Relaxed structures: NiCu2

In NiCu2, every Ni atom was replaced by Ru, Rh or Ag. Each began in the structure of NiCu2, and the atoms and the lattice relaxed within its symmetry.

NiCu2 (Cmcm), relaxed in r2SCAN (our DFT code):
{"group": "Cmcm", "cell": {"a": 7.482, "b": 4.325, "c": 4.101}, "sites": [["Cu", "8g", 0.1652, 0.3337, 0.75], ["Ni", "4c", 0, 0.161, 0.25]]}

NiCu2 (Cmcm), relaxed in PBEsol (our DFT code):
{"group": "Cmcm", "cell": {"a": 7.461, "b": 4.31, "c": 4.089}, "sites": [["Cu", "8g", 0.1652, 0.3334, 0.75], ["Ni", "4c", 0, 0.1614, 0.25]]}

NiCu2 (Cmcm), relaxed in AM05 (VASP):
{"group": "Cmcm", "cell": {"a": 7.461, "b": 4.31, "c": 4.087}, "sites": [["Cu", "8g", 0.1652, 0.3333, 0.75], ["Ni", "4c", 0, 0.1614, 0.25]]}

NiCu2 (Cmcm), relaxed in r2SCAN-L (VASP):
{"group": "Cmcm", "cell": {"a": 7.544, "b": 4.365, "c": 4.138}, "sites": [["Cu", "8g", 0.1649, 0.3344, 0.75], ["Ni", "4c", 0, 0.1605, 0.25]]}

NiCu2 (Cmcm), relaxed in HSE06 (our DFT code):
{"group": "Cmcm", "cell": {"a": 7.555, "b": 4.357, "c": 4.155}, "sites": [["Cu", "8g", 0.1647, 0.3322, 0.25], ["Ni", "4c", 0, 0.1624, 0.75]]}

NiCu2 (Cmcm), relaxed in LDA (SIESTA):
{"group": "Cmcm", "cell": {"a": 7.371, "b": 4.255, "c": 4.034}, "sites": [["Cu", "8g", 0.1652, 0.3334, 0.25], ["Ni", "4c", 0, 0.1617, 0.75]]}

RuCu2 (Cmcm), relaxed in PBEsol (our DFT code):
{"group": "Cmcm", "cell": {"a": 7.941, "b": 4.404, "c": 4.197}, "sites": [["Cu", "8g", 0.1693, 0.3495, 0.25], ["Ru", "4c", 0, 0.1471, 0.75]]}

RuCu2 (Cmcm), relaxed in AM05 (VASP):
{"group": "Cmcm", "cell": {"a": 7.928, "b": 4.407, "c": 4.192}, "sites": [["Cu", "8g", 0.1692, 0.3495, 0.25], ["Ru", "4c", 0, 0.1466, 0.75]]}

RuCu2 (Cmcm), relaxed in r2SCAN-L (VASP):
{"group": "Cmcm", "cell": {"a": 8.016, "b": 4.466, "c": 4.252}, "sites": [["Cu", "8g", 0.169, 0.3519, 0.25], ["Ru", "4c", 0, 0.1446, 0.75]]}

RuCu2 (Cmcm), relaxed in LDA (SIESTA):
{"group": "Cmcm", "cell": {"a": 7.875, "b": 4.348, "c": 4.163}, "sites": [["Cu", "8g", 0.1702, 0.3491, 0.25], ["Ru", "4c", 0, 0.1495, 0.75]]}

RhCu2 (Cmcm), relaxed in PBEsol (our DFT code):
{"group": "Cmcm", "cell": {"a": 7.806, "b": 4.416, "c": 4.257}, "sites": [["Cu", "8g", 0.1681, 0.3382, 0.25], ["Rh", "4c", 0, 0.1635, 0.75]]}

RhCu2 (Cmcm), relaxed in AM05 (VASP):
{"group": "Cmcm", "cell": {"a": 7.802, "b": 4.416, "c": 4.252}, "sites": [["Cu", "8g", 0.1681, 0.3384, 0.25], ["Rh", "4c", 0, 0.1631, 0.75]]}

RhCu2 (Cmcm), relaxed in r2SCAN-L (VASP):
{"group": "Cmcm", "cell": {"a": 7.897, "b": 4.475, "c": 4.319}, "sites": [["Cu", "8g", 0.168, 0.3387, 0.25], ["Rh", "4c", 0, 0.1638, 0.75]]}

RhCu2 (Cmcm), relaxed in LDA (SIESTA):
{"group": "Cmcm", "cell": {"a": 7.752, "b": 4.364, "c": 4.211}, "sites": [["Cu", "8g", 0.169, 0.3377, 0.25], ["Rh", "4c", 0, 0.1654, 0.75]]}

AgCu2 (Cmcm), relaxed in AM05 (VASP):
{"group": "Cmcm", "cell": {"a": 8.316, "b": 4.439, "c": 4.287}, "sites": [["Ag", "4c", 0, 0.1973, 0.75], ["Cu", "8g", 0.1784, 0.32, 0.25]]}

AgCu2 (Cmcm), relaxed in HSE06 (our DFT code):
{"group": "Cmcm", "cell": {"a": 8.469, "b": 4.52, "c": 4.393}, "sites": [["Ag", "4c", 0, 0.1987, 0.75], ["Cu", "8g", 0.1781, 0.3171, 0.25]]}

RhCu2 (Cmcm), held on the lattice of NiCu2, relaxed in r2SCAN (our DFT code):
{"group": "Cmcm", "cell": {"a": 7.482, "b": 4.325, "c": 4.101}, "sites": [["Cu", "8g", 0.169, 0.3392, 0.75], ["Rh", "4c", 0, 0.167, 0.25]]}

RhCu2 (Cmcm), held on the lattice of NiCu2, relaxed in PBEsol (our DFT code):
{"group": "Cmcm", "cell": {"a": 7.461, "b": 4.31, "c": 4.089}, "sites": [["Cu", "8g", 0.1687, 0.339, 0.75], ["Rh", "4c", 0, 0.1663, 0.25]]}

RhCu2 (Cmcm), held on the lattice of NiCu2, relaxed in AM05 (VASP):
{"group": "Cmcm", "cell": {"a": 7.461, "b": 4.31, "c": 4.087}, "sites": [["Cu", "8g", 0.1687, 0.339, 0.75], ["Rh", "4c", 0, 0.166, 0.25]]}

RhCu2 (Cmcm), held on the lattice of NiCu2, relaxed in r2SCAN-L (VASP):
{"group": "Cmcm", "cell": {"a": 7.544, "b": 4.365, "c": 4.138}, "sites": [["Cu", "8g", 0.1689, 0.3396, 0.75], ["Rh", "4c", 0, 0.1668, 0.25]]}

RhCu2 (Cmcm), held on the lattice of NiCu2, relaxed in LDA (SIESTA):
{"group": "Cmcm", "cell": {"a": 7.372, "b": 4.255, "c": 4.035}, "sites": [["Cu", "8g", 0.1693, 0.3387, 0.25], ["Rh", "4c", 0, 0.168, 0.75]]}
